Relaxed structures: In5Al2P7

In In5Al2P7, one Al atom in 6 (site 1 of 2) was replaced by Si, Ga or Hg. All runs used one cell of 42 atoms, in which the atoms and the lattice relaxed.

In5Al2P7 (Cm), relaxed in PBEsol:
{"group": "Cm", "cell": {"a": 7.053, "b": 4.072, "c": 23.415, "beta": 95.77}, "sites": [["Al", "2a", 0.0719, 0.5, 0.7156], ["Al", "2a", 0.2139, 0.5, 0.1418], ["In", "2a", 0.0007, 0, 0.0021], ["In", "2a", 0.1429, 0, 0.4284], ["In", "2a", 0.2848, 0, 0.8545], ["In", "2a", 0.3586, 0.5, 0.5758], ["In", "2a", 0.4269, 0, 0.2808], ["P", "2a", 0.0381, 0.5, 0.6144], ["P", "2a", 0.1065, 0, 0.3196], ["P", "2a", 0.1802, 0.5, 0.0407], ["P", "2a", 0.2483, 0, 0.7449], ["P", "2a", 0.3224, 0.5, 0.467], ["P", "2a", 0.3903, 0, 0.1711], ["P", "2a", 0.4644, 0.5, 0.8933]]}

Si substituting for Al (site 1 of 2) in In5Al2P7 (Cm), 1 in 6, spin-polarized, relaxed in PBEsol:
42
Lattice="-6.1155 -3.5308 -0.0004 -6.1152 3.5303 -0.0002 -2.0398 -1.1777 -23.1897" pbc="T T T"
In -10.196 -1.179 -23.161
In -6.114 -1.18 -23.161
In -2.04 -1.174 -23.161
P -6.117 -3.532 -22.263
P -8.154 -0.001 -22.272
P -4.079 -0.001 -22.263
Al -12.232 -0.002 -19.906
Al -8.154 -0.001 -19.911
Al -4.079 -0.001 -19.905
P -8.155 -2.354 -19.23
P -10.193 1.175 -19.23
P -6.117 1.175 -19.222
In -8.155 -2.354 -16.674
In -10.193 1.175 -16.674
In -6.117 1.176 -16.663
P -10.191 -1.176 -15.766
P -6.116 -1.182 -15.766
P -2.043 -1.175 -15.766
In -10.186 -1.173 -13.232
In -6.116 -1.187 -13.232
In -2.047 -1.173 -13.232
P -12.232 -0.016 -12.33
P -8.143 0.006 -12.331
P -4.091 0.006 -12.33
In -12.23 -0.006 -9.797
In -8.149 0.003 -9.797
In -4.082 0.003 -9.796
P -8.154 -2.354 -8.944
P -4.077 -2.354 -8.944
P -6.115 1.177 -8.824
Al -8.152 -2.353 -6.608
Al -4.075 -2.353 -6.607
Si -6.114 1.178 -6.543
P -10.222 -1.194 -5.965
P -6.114 -1.14 -5.965
P -8.121 2.336 -5.965
In -10.207 -1.186 -3.402
In -6.117 -1.163 -3.402
In -8.142 2.345 -3.402
P -6.117 -3.52 -2.511
P -8.165 -0.007 -2.51
P -4.069 -0.007 -2.511

Ga substituting for Al (site 1 of 2) in In5Al2P7 (Cm), 1 in 6, relaxed in PBEsol:
42
Lattice="-6.107 -3.5259 -0.0002 -6.107 3.5259 -0.0001 -2.0363 -1.1757 -23.3013" pbc="T T T"
In -10.179 -1.176 -23.254
In -6.108 -1.176 -23.254
In -2.036 -1.176 -23.254
P -6.108 -3.526 -22.353
P -8.143 0 -22.354
P -4.072 0 -22.353
Al -6.108 -3.526 -19.997
Al -8.143 0 -19.997
Al -4.072 0 -19.997
P -8.143 -2.351 -19.314
P -4.072 -2.351 -19.314
P -6.107 1.175 -19.314
In -8.143 -2.351 -16.76
In -4.072 -2.351 -16.76
In -6.108 1.175 -16.76
P -10.179 -1.176 -15.854
P -6.108 -1.176 -15.854
P -2.036 -1.176 -15.854
In -10.179 -1.176 -13.319
In -6.108 -1.176 -13.319
In -2.037 -1.176 -13.319
P -6.108 -3.527 -12.419
P -8.143 0 -12.419
P -4.072 0 -12.418
In -6.107 -3.524 -9.884
In -8.144 -0.001 -9.884
In -4.07 -0.001 -9.884
P -8.143 -2.351 -8.984
P -4.071 -2.351 -8.984
P -6.107 1.175 -8.99
Al -8.143 -2.351 -6.628
Al -4.072 -2.351 -6.628
Ga -6.107 1.175 -6.635
P -10.181 -1.177 -5.942
P -6.107 -1.173 -5.942
P -8.141 2.349 -5.942
In -10.18 -1.176 -3.389
In -6.107 -1.174 -3.389
In -8.141 2.35 -3.389
P -6.107 -3.525 -2.486
P -8.143 0 -2.486
P -4.071 0 -2.485

Hg substituting for Al (site 1 of 2) in In5Al2P7 (Cm), 1 in 6, relaxed in PBEsol:
42
Lattice="-6.1298 -3.539 0.0026 -6.1292 3.538 0.0013 -2.0358 -1.1753 -23.2955" pbc="T T T"
In -10.204 -1.173 -23.243
In -6.128 -1.173 -23.245
In -8.165 2.356 -23.245
P -6.123 -3.534 -22.35
P -4.079 0.004 -22.352
P -8.166 0.003 -22.335
Al -6.124 -3.535 -19.993
Al -8.168 0.002 -19.982
Al -4.08 0.003 -19.994
P -8.167 -2.358 -19.311
P -4.082 -2.355 -19.312
P -6.122 1.183 -19.317
In -8.167 -2.358 -16.754
In -4.082 -2.356 -16.755
In -6.123 1.183 -16.762
P -10.211 -1.178 -15.863
P -6.125 -1.174 -15.864
P -8.165 2.359 -15.864
In -10.219 -1.182 -13.32
In -6.126 -1.17 -13.321
In -8.162 2.356 -13.321
P -6.126 -3.527 -12.438
P -8.177 -0.003 -12.437
P -4.074 -0.003 -12.44
In -6.126 -3.531 -9.885
In -8.175 -0.002 -9.883
In -4.078 -0.001 -9.886
P -6.126 1.181 -9.081
P -8.169 -2.358 -8.977
P -4.083 -2.357 -8.978
Al -8.17 -2.359 -6.586
Al -4.085 -2.358 -6.588
Hg -6.127 1.18 -6.531
P -6.128 -1.302 -5.913
P -10.107 -1.117 -5.913
P -2.148 -1.117 -5.915
In -10.197 -1.17 -3.39
In -6.129 -1.2 -3.39
In -2.06 -1.169 -3.392
P -12.258 -0.02 -2.472
P -8.155 0.009 -2.473
P -4.102 0.01 -2.474
